Relaxed structures: TaNb3As2P2

Biaxial strain was applied to TaNb3As2P2 in the (001) plane. Positive strain is tensile. Indices refer to the conventional cell of the ordered crystal (Cm). The atoms and the rest of the lattice relaxed, so that the only stress is the imposed one.

TaNb3As2P2 (Cm), relaxed in r2SCAN+rVV10 (VASP):
{"group": "Cm", "cell": {"a": 12.076, "b": 3.395, "c": 6.806, "beta": 106.21}, "sites": [["As", "2a", 0.0823, 0, 0.5406], ["As", "2a", 0.333, 0.5, 0.6664], ["Nb", "2a", 0.2495, 0, 0.8854], ["Nb", "2a", 0.2502, 0, 0.3637], ["Nb", "2a", 0.4977, 0, 0.2413], ["P", "2a", 0.0823, 0, 0.0416], ["P", "2a", 0.3326, 0.5, 0.1652], ["Ta", "2a", 0.0029, 0.5, 0.7611]]}

TaNb3As2P2 (Cm), +0.75% biaxial strain in the (001) plane, relaxed in r2SCAN (VASP):
{"group": "Cm", "cell": {"a": 12.16, "b": 3.418, "c": 6.757, "beta": 106.33}, "sites": [["As", "2a", 0.1669, 0, 0.3326], ["As", "2a", 0.4174, 0.5, 0.4602], ["Nb", "2a", 0.0028, 0.5, 0.76], ["Nb", "2a", 0.2496, 0.5, 0.6361], ["Nb", "2a", 0.2506, 0.5, 0.114], ["P", "2a", 0.1672, 0, 0.8339], ["P", "2a", 0.4175, 0.5, 0.9577], ["Ta", "2a", 0.4974, 0, 0.2402]]}

TaNb3As2P2 (Cm), +0.75% biaxial strain in the (001) plane, relaxed in PBEsol (GPAW):
{"group": "Cm", "cell": {"a": 11.997, "b": 3.401, "c": 6.724, "beta": 106.39}, "sites": [["As", "2a", 0.1679, 0, 0.3332], ["As", "2a", 0.4176, 0.5, 0.4608], ["Nb", "2a", 0.0024, 0.5, 0.7595], ["Nb", "2a", 0.2491, 0.5, 0.6358], ["Nb", "2a", 0.2504, 0.5, 0.1141], ["P", "2a", 0.1672, 0, 0.8343], ["P", "2a", 0.4176, 0.5, 0.9573], ["Ta", "2a", 0.4973, 0, 0.2398]]}

TaNb3As2P2 (Cm), +1.5% biaxial strain in the (001) plane, relaxed in r2SCAN (VASP):
{"group": "Cm", "cell": {"a": 12.25, "b": 3.443, "c": 6.723, "beta": 106.47}, "sites": [["As", "2a", 0.1665, 0, 0.3316], ["As", "2a", 0.4175, 0.5, 0.4605], ["Nb", "2a", 0.0032, 0.5, 0.7609], ["Nb", "2a", 0.2494, 0.5, 0.6355], ["Nb", "2a", 0.2504, 0.5, 0.1138], ["P", "2a", 0.1671, 0, 0.8331], ["P", "2a", 0.4175, 0.5, 0.958], ["Ta", "2a", 0.4978, 0, 0.2415]]}

TaNb3As2P2 (Cm), +1.5% biaxial strain in the (001) plane, relaxed in PBEsol (GPAW):
{"group": "Cm", "cell": {"a": 12.086, "b": 3.426, "c": 6.685, "beta": 106.54}, "sites": [["As", "2a", 0.1675, 0, 0.332], ["As", "2a", 0.4176, 0.5, 0.4611], ["Nb", "2a", 0.0027, 0.5, 0.7605], ["Nb", "2a", 0.2491, 0.5, 0.6352], ["Nb", "2a", 0.2504, 0.5, 0.1138], ["P", "2a", 0.167, 0, 0.8332], ["P", "2a", 0.4177, 0.5, 0.9577], ["Ta", "2a", 0.4976, 0, 0.2412]]}

TaNb3As2P2 (Cm), +2.25% biaxial strain in the (001) plane, relaxed in r2SCAN (VASP):
{"group": "Cm", "cell": {"a": 12.341, "b": 3.468, "c": 6.688, "beta": 106.59}, "sites": [["As", "2a", 0.1661, 0, 0.3307], ["As", "2a", 0.4175, 0.5, 0.4608], ["Nb", "2a", 0.0036, 0.5, 0.7616], ["Nb", "2a", 0.2493, 0.5, 0.6348], ["Nb", "2a", 0.2503, 0.5, 0.1135], ["P", "2a", 0.167, 0, 0.8324], ["P", "2a", 0.4176, 0.5, 0.9583], ["Ta", "2a", 0.4982, 0, 0.2426]]}

TaNb3As2P2 (Cm), +2.25% biaxial strain in the (001) plane, relaxed in PBEsol (GPAW):
{"group": "Cm", "cell": {"a": 12.176, "b": 3.452, "c": 6.652, "beta": 106.69}, "sites": [["As", "2a", 0.1669, 0, 0.3308], ["As", "2a", 0.4176, 0.5, 0.4615], ["Nb", "2a", 0.0033, 0.5, 0.7615], ["Nb", "2a", 0.2489, 0.5, 0.6344], ["Nb", "2a", 0.2502, 0.5, 0.1136], ["P", "2a", 0.1669, 0, 0.8323], ["P", "2a", 0.4177, 0.5, 0.958], ["Ta", "2a", 0.498, 0, 0.2427]]}

TaNb3As2P2 (Cm), +2.25% biaxial strain in the (001) plane, relaxed in r2SCAN+rVV10 (VASP):
{"group": "Cm", "cell": {"a": 12.348, "b": 3.471, "c": 6.698, "beta": 106.65}, "sites": [["As", "2a", 0.1657, 0, 0.3304], ["As", "2a", 0.4177, 0.5, 0.4603], ["Nb", "2a", 0.0035, 0.5, 0.7615], ["Nb", "2a", 0.2494, 0.5, 0.6344], ["Nb", "2a", 0.2501, 0.5, 0.1138], ["P", "2a", 0.167, 0, 0.8321], ["P", "2a", 0.4178, 0.5, 0.9592], ["Ta", "2a", 0.4982, 0, 0.2429]]}

TaNb3As2P2 (Cm), +2.25% biaxial strain in the (001) plane, other dimensions held, relaxed in r2SCAN (VASP):
{"group": "Cm", "cell": {"a": 12.341, "b": 3.468, "c": 6.808, "beta": 106.52}, "sites": [["As", "2a", 0.1665, 0, 0.3317], ["As", "2a", 0.4174, 0.5, 0.4601], ["Nb", "2a", 0.0032, 0.5, 0.761], ["Nb", "2a", 0.2495, 0.5, 0.6362], ["Nb", "2a", 0.2504, 0.5, 0.1133], ["P", "2a", 0.1673, 0, 0.8334], ["P", "2a", 0.4175, 0.5, 0.9581], ["Ta", "2a", 0.4976, 0, 0.241]]}

TaNb3As2P2 (Cm), +2.25% biaxial strain in the (001) plane, other dimensions held, relaxed in PBEsol (GPAW):
{"group": "Cm", "cell": {"a": 12.176, "b": 3.452, "c": 6.78, "beta": 106.62}, "sites": [["As", "2a", 0.1675, 0, 0.3321], ["As", "2a", 0.4176, 0.5, 0.4608], ["Nb", "2a", 0.0026, 0.5, 0.7608], ["Nb", "2a", 0.2492, 0.5, 0.6359], ["Nb", "2a", 0.2504, 0.5, 0.1134], ["P", "2a", 0.1672, 0, 0.8334], ["P", "2a", 0.4176, 0.5, 0.9577], ["Ta", "2a", 0.4974, 0, 0.2408]]}
